Relaxed structures: LiScS2

In LiScS2, every Li atom was replaced by Na, K or Cs. Each began in the structure of LiScS2, and the atoms and the lattice relaxed within its symmetry.

LiScS2 (P-3m1), relaxed in r2SCAN (VASP):
{"group": "P-3m1", "cell": {"a": 3.654, "c": 6.235}, "sites": [["Li", "1a", 0, 0, 0], ["S", "2d", "1/3", "2/3", 0.2604], ["Sc", "1b", 0, 0, 0.5]]}

LiScS2 (P-3m1), relaxed in PBEsol (VASP):
{"group": "P-3m1", "cell": {"a": 3.61, "c": 6.174}, "sites": [["Li", "1a", 0, 0, 0], ["S", "2d", "1/3", "2/3", 0.2586], ["Sc", "1b", 0, 0, 0.5]]}

LiScS2 (P-3m1), relaxed in rev-vdW-DF2 (Quantum ESPRESSO):
{"group": "P-3m1", "cell": {"a": 3.636, "c": 6.212}, "sites": [["Li", "1a", 0, 0, 0], ["S", "2d", "1/3", "2/3", 0.2592], ["Sc", "1b", 0, 0, 0.5]]}

LiScS2 (P-3m1), relaxed in OFR2 (VASP):
{"group": "P-3m1", "cell": {"a": 3.621, "c": 6.204}, "sites": [["Li", "1a", 0, 0, 0], ["S", "2d", "1/3", "2/3", 0.2593], ["Sc", "1b", 0, 0, 0.5]]}

LiScS2 (P-3m1), relaxed in SCAN (GPAW):
{"group": "P-3m1", "cell": {"a": 3.652, "c": 6.254}, "sites": [["Li", "1a", 0, 0, 0], ["S", "2d", "1/3", "2/3", 0.2623], ["Sc", "1b", 0, 0, 0.5]]}

LiScS2 (P-3m1), relaxed in LDA (SIESTA):
{"group": "P-3m1", "cell": {"a": 3.571, "c": 6.098}, "sites": [["Li", "1a", 0, 0, 0], ["S", "2d", "1/3", "2/3", 0.257], ["Sc", "1b", 0, 0, 0.5]]}

NaScS2 (P-3m1), relaxed in PBEsol (VASP):
{"group": "P-3m1", "cell": {"a": 3.692, "c": 6.755}, "sites": [["Na", "1a", 0, 0, 0], ["S", "2d", "1/3", "2/3", 0.2857], ["Sc", "1b", 0, 0, 0.5]]}

NaScS2 (P-3m1), relaxed in rev-vdW-DF2 (Quantum ESPRESSO):
{"group": "P-3m1", "cell": {"a": 3.716, "c": 6.769}, "sites": [["Na", "1a", 0, 0, 0], ["S", "2d", "1/3", "2/3", 0.2848], ["Sc", "1b", 0, 0, 0.5]]}

NaScS2 (P-3m1), relaxed in OFR2 (VASP):
{"group": "P-3m1", "cell": {"a": 3.694, "c": 6.714}, "sites": [["Na", "1a", 0, 0, 0], ["S", "2d", "1/3", "2/3", 0.2834], ["Sc", "1b", 0, 0, 0.5]]}

NaScS2 (P-3m1), relaxed in SCAN (GPAW):
{"group": "P-3m1", "cell": {"a": 3.724, "c": 6.757}, "sites": [["Na", "1a", 0, 0, 0], ["S", "2d", "1/3", "2/3", 0.2852], ["Sc", "1b", 0, 0, 0.5]]}

NaScS2 (P-3m1), relaxed in LDA (SIESTA):
{"group": "P-3m1", "cell": {"a": 3.645, "c": 6.659}, "sites": [["Na", "1a", 0, 0, 0], ["S", "2d", "1/3", "2/3", 0.2837], ["Sc", "1b", 0, 0, 0.5]]}

KScS2 (P-3m1), relaxed in PBEsol (VASP):
{"group": "P-3m1", "cell": {"a": 3.762, "c": 7.374}, "sites": [["K", "1a", 0, 0, 0], ["S", "2d", "1/3", "2/3", 0.308], ["Sc", "1b", 0, 0, 0.5]]}

KScS2 (P-3m1), relaxed in rev-vdW-DF2 (Quantum ESPRESSO):
{"group": "P-3m1", "cell": {"a": 3.784, "c": 7.402}, "sites": [["K", "1a", 0, 0, 0], ["S", "2d", "1/3", "2/3", 0.3074], ["Sc", "1b", 0, 0, 0.5]]}

KScS2 (P-3m1), relaxed in OFR2 (VASP):
{"group": "P-3m1", "cell": {"a": 3.769, "c": 7.362}, "sites": [["K", "1a", 0, 0, 0], ["S", "2d", "1/3", "2/3", 0.3071], ["Sc", "1b", 0, 0, 0.5]]}

KScS2 (P-3m1), relaxed in SCAN (GPAW):
{"group": "P-3m1", "cell": {"a": 3.796, "c": 7.405}, "sites": [["K", "1a", 0, 0, 0], ["S", "2d", "1/3", "2/3", 0.3082], ["Sc", "1b", 0, 0, 0.5]]}

CsScS2 (P-3m1), relaxed in PBEsol (VASP):
{"group": "P-3m1", "cell": {"a": 3.818, "c": 7.978}, "sites": [["Cs", "1a", 0, 0, 0], ["S", "2d", "1/3", "2/3", 0.3256], ["Sc", "1b", 0, 0, 0.5]]}

CsScS2 (P-3m1), relaxed in rev-vdW-DF2 (Quantum ESPRESSO):
{"group": "P-3m1", "cell": {"a": 3.838, "c": 8.04}, "sites": [["Cs", "1a", 0, 0, 0], ["S", "2d", "1/3", "2/3", 0.3256], ["Sc", "1b", 0, 0, 0.5]]}

CsScS2 (P-3m1), relaxed in OFR2 (VASP):
{"group": "P-3m1", "cell": {"a": 3.825, "c": 8.0}, "sites": [["Cs", "1a", 0, 0, 0], ["S", "2d", "1/3", "2/3", 0.3256], ["Sc", "1b", 0, 0, 0.5]]}

CsScS2 (P-3m1), relaxed in SCAN (GPAW):
{"group": "P-3m1", "cell": {"a": 3.858, "c": 8.085}, "sites": [["Cs", "1a", 0, 0, 0], ["S", "2d", "1/3", "2/3", 0.3275], ["Sc", "1b", 0, 0, 0.5]]}

CsScS2 (P-3m1), relaxed in LDA (SIESTA):
{"group": "P-3m1", "cell": {"a": 3.758, "c": 7.871}, "sites": [["Cs", "1a", 0, 0, 0], ["S", "2d", "1/3", "2/3", 0.3239], ["Sc", "1b", 0, 0, 0.5]]}
